Relaxed structures: SnGe4S2Te3

In SnGe4S2Te3, one S atom in 6 (3-fold site) was replaced by O or Se. All runs used one cell of 30 atoms, in which the atoms and the lattice relaxed.

SnGe4S2Te3 (Cm), relaxed in HSE06 (VASP):
{"group": "Cm", "cell": {"a": 7.647, "b": 4.091, "c": 16.625, "beta": 96.27}, "sites": [["Ge", "2a", 0.0777, 0.5, 0.8081], ["Ge", "2a", 0.2919, 0.5, 0.3991], ["Ge", "2a", 0.3849, 0, 0.1895], ["Ge", "2a", 0.4783, 0.5, 0.9793], ["S", "2a", 0.3515, 0, 0.8998], ["S", "2a", 0.4563, 0.5, 0.7257], ["Sn", "2a", 0.2067, 0, 0.6235], ["Te", "2a", 0.0371, 0.5, 0.5078], ["Te", "2a", 0.1332, 0, 0.2989], ["Te", "2a", 0.2294, 0.5, 0.0892]]}

O substituting for S (3-fold site) in SnGe4S2Te3 (Cm), 1 in 6, relaxed in HSE06 (VASP) (doubtful: the cells may differ in a second way, such as a distortion that only some of them made, so their differences needn't come from the stated change):
30
Lattice="3.7902 -6.3769 -0.0357 3.7902 6.3769 -0.0357 -1.9155 0 16.3715" pbc="T T T"
Te 1.612 -2.039 1.398
Te 5.404 0 1.418
Te 1.612 2.039 1.398
Ge 2.646 -3.991 3.106
Ge 2.531 0 3.108
Ge 2.646 3.991 3.106
Te 4.231 -2.188 4.789
Te 4.231 2.188 4.789
Te 0.379 0 4.872
Ge 5.151 0 6.415
Ge 1.473 -1.986 6.544
Ge 1.473 1.986 6.544
Te 3.001 0 8.09
Te 3.081 -4.323 8.301
Te 3.081 4.323 8.301
Sn 0.386 0 10.155
Sn 4.052 -2.217 10.263
Sn 4.052 2.217 10.263
S 5.828 0 11.683
S 1.957 -2.722 11.872
S 1.957 2.722 11.872
Ge 2.69 -4.522 13.23
Ge 2.69 4.522 13.23
Ge 2.957 0 13.433
S 4.411 -1.742 14.481
S 4.411 1.742 14.481
O 1.745 0 14.987
Ge 5.458 0 15.82
Ge 1.984 -1.66 16.036
Ge 1.984 1.66 16.036

O substituting for S (3-fold site) in SnGe4S2Te3 (Cm), 1 in 6, relaxed in PBEsol (GPAW):
30
Lattice="3.6378 -6.2078 -0.0785 3.6378 6.2078 -0.0785 -2.024 0 16.1227" pbc="T T T"
Te 1.405 -2.076 1.273
Te 5.065 0 1.279
Te 1.405 2.076 1.273
Ge 2.56 -3.999 2.98
Ge 2.398 0 2.952
Ge 2.56 3.999 2.98
Te 3.948 -2.074 4.66
Te 0.256 0 4.745
Te 3.948 2.074 4.66
Ge 5.014 0 6.337
Ge 1.404 -2.018 6.418
Ge 1.404 2.018 6.418
Te 2.784 0 7.983
Te 2.827 -4.171 8.163
Te 2.827 4.171 8.163
Sn 3.862 -2.071 10.09
Sn 0.366 0 10.115
Sn 3.862 2.071 10.09
S 5.49 0 11.546
S 1.7 -2.458 11.719
S 1.7 2.458 11.719
Ge 2.545 -4.259 13.102
Ge 2.72 0 13.05
Ge 2.545 4.259 13.102
S 4.066 -1.814 14.265
S 4.066 1.814 14.265
O 1.378 0 14.5
Ge 1.612 -1.697 15.557
Ge 5.127 0 15.576
Ge 1.612 1.697 15.557

O substituting for S (3-fold site) in SnGe4S2Te3 (Cm), 1 in 6, relaxed in r2SCAN (VASP) (doubtful: the cells may differ in a second way, such as a distortion that only some of them made, so their differences needn't come from the stated change):
30
Lattice="3.8082 -6.3991 -0.0436 3.8082 6.3991 -0.0436 -1.959 0 16.365" pbc="T T T"
Te 1.622 -2.046 1.368
Te 5.416 0 1.39
Te 1.622 2.046 1.368
Ge 2.631 -4.006 3.091
Ge 2.512 0 3.09
Ge 2.631 4.006 3.091
Te 4.245 -2.203 4.769
Te 4.245 2.203 4.769
Te 0.369 0 4.866
Ge 5.152 0 6.391
Ge 1.453 -1.988 6.552
Ge 1.453 1.988 6.552
Te 3.014 0 8.076
Te 3.092 -4.339 8.311
Te 3.092 4.339 8.311
Sn 0.39 0 10.177
Sn 4.045 -2.223 10.27
Sn 4.045 2.223 10.27
S 5.868 0 11.675
S 1.955 -2.744 11.871
S 1.955 2.744 11.871
Ge 2.686 -4.545 13.243
Ge 2.686 4.545 13.243
Ge 2.936 0 13.405
S 4.409 -1.742 14.448
S 4.409 1.742 14.448
O 1.71 0 14.949
Ge 5.443 0 15.797
Ge 1.941 -1.67 15.999
Ge 1.941 1.67 15.999

Se substituting for S (3-fold site) in SnGe4S2Te3 (Cm), 1 in 6, relaxed in HSE06 (VASP) (doubtful: the cells may differ in a second way, such as a distortion that only some of them made, so their differences needn't come from the stated change):
30
Lattice="3.8239 -6.2977 -0.0051 3.8239 6.2977 -0.0051 -1.7927 0 16.6848" pbc="T T T"
Te 1.739 -2.22 1.524
Te 1.739 2.22 1.524
Te 5.396 0 1.558
Ge 2.611 -4.32 3.222
Ge 2.611 4.32 3.222
Ge 2.69 0 3.323
Te 4.268 -2.057 4.949
Te 4.268 2.057 4.949
Te 0.503 0 5.005
Ge 5.293 0 6.597
Ge 1.457 -2.155 6.697
Ge 1.457 2.155 6.697
Te 3.103 0 8.335
Te 3.092 -4.145 8.385
Te 3.092 4.145 8.385
Sn 4.104 -2.082 10.287
Sn 4.104 2.082 10.287
Sn 0.511 0 10.379
S 1.985 -1.855 11.841
S 1.985 1.855 11.841
S 6.078 0 12.174
Ge 2.791 0 13.221
Ge 3.159 -4.51 13.562
Ge 3.159 4.51 13.562
Se 0.783 0 14.88
S 1.29 -4.424 15.167
S 1.29 4.424 15.167
Ge 2.079 -2.509 16.447
Ge 2.079 2.509 16.447
Ge 5.857 0 16.563

Se substituting for S (3-fold site) in SnGe4S2Te3 (Cm), 1 in 6, relaxed in PBEsol (GPAW):
30
Lattice="3.6298 -6.1177 -0.0712 3.6298 6.1177 -0.0712 -1.9872 0 16.5393" pbc="T T T"
Te 5.038 0 1.347
Te 1.438 -2.039 1.425
Te 1.438 2.039 1.425
Ge 2.48 -4.096 3.12
Ge 2.506 0 3.135
Ge 2.48 4.096 3.12
Te 3.949 -2.04 4.825
Te 3.949 2.04 4.825
Te 0.327 0 4.903
Ge 5.042 0 6.521
Ge 1.411 -2.044 6.605
Ge 1.411 2.044 6.605
Te 2.847 -4.079 8.286
Te 2.85 0 8.3
Te 2.847 4.079 8.286
Sn 3.952 -2.048 10.254
Sn 0.334 0 10.343
Sn 3.952 2.048 10.254
S 5.411 0 11.838
S 1.805 -1.992 11.87
S 1.805 1.992 11.87
Ge 2.696 0 13.248
Ge 2.644 -4.103 13.31
Ge 2.644 4.103 13.31
S 0.68 -4.092 14.785
Se 0.577 0 14.768
S 0.68 4.092 14.785
Ge 5.192 0 16.09
Ge 1.584 -2.12 16.179
Ge 1.584 2.12 16.179

Se substituting for S (3-fold site) in SnGe4S2Te3 (Cm), 1 in 6, relaxed in r2SCAN (VASP) (doubtful: the cells may differ in a second way, such as a distortion that only some of them made, so their differences needn't come from the stated change):
30
Lattice="3.8528 -6.3153 -0.0089 3.8528 6.3153 -0.0089 -1.823 0 16.6491" pbc="T T T"
Te 1.761 -2.228 1.497
Te 5.434 0 1.537
Te 1.761 2.228 1.497
Ge 2.608 -4.331 3.214
Ge 2.608 4.331 3.214
Ge 2.693 0 3.299
Te 4.296 -2.063 4.933
Te 4.296 2.063 4.933
Te 0.51 0 4.989
Ge 5.309 0 6.588
Ge 1.446 -2.161 6.689
Ge 1.446 2.161 6.689
Te 3.13 0 8.332
Te 3.117 -4.158 8.384
Te 3.117 4.158 8.384
Sn 4.13 -2.088 10.288
Sn 4.13 2.088 10.288
Sn 0.511 0 10.356
S 2.007 -1.86 11.824
S 2.007 1.86 11.824
S 6.129 0 12.133
Ge 2.8 0 13.209
Ge 3.169 -4.523 13.527
Ge 3.169 4.523 13.527
Se 0.78 0 14.841
S 1.287 -4.449 15.109
S 1.287 4.449 15.109
Ge 2.068 -2.526 16.379
Ge 2.068 2.526 16.379
Ge 5.863 0 16.519
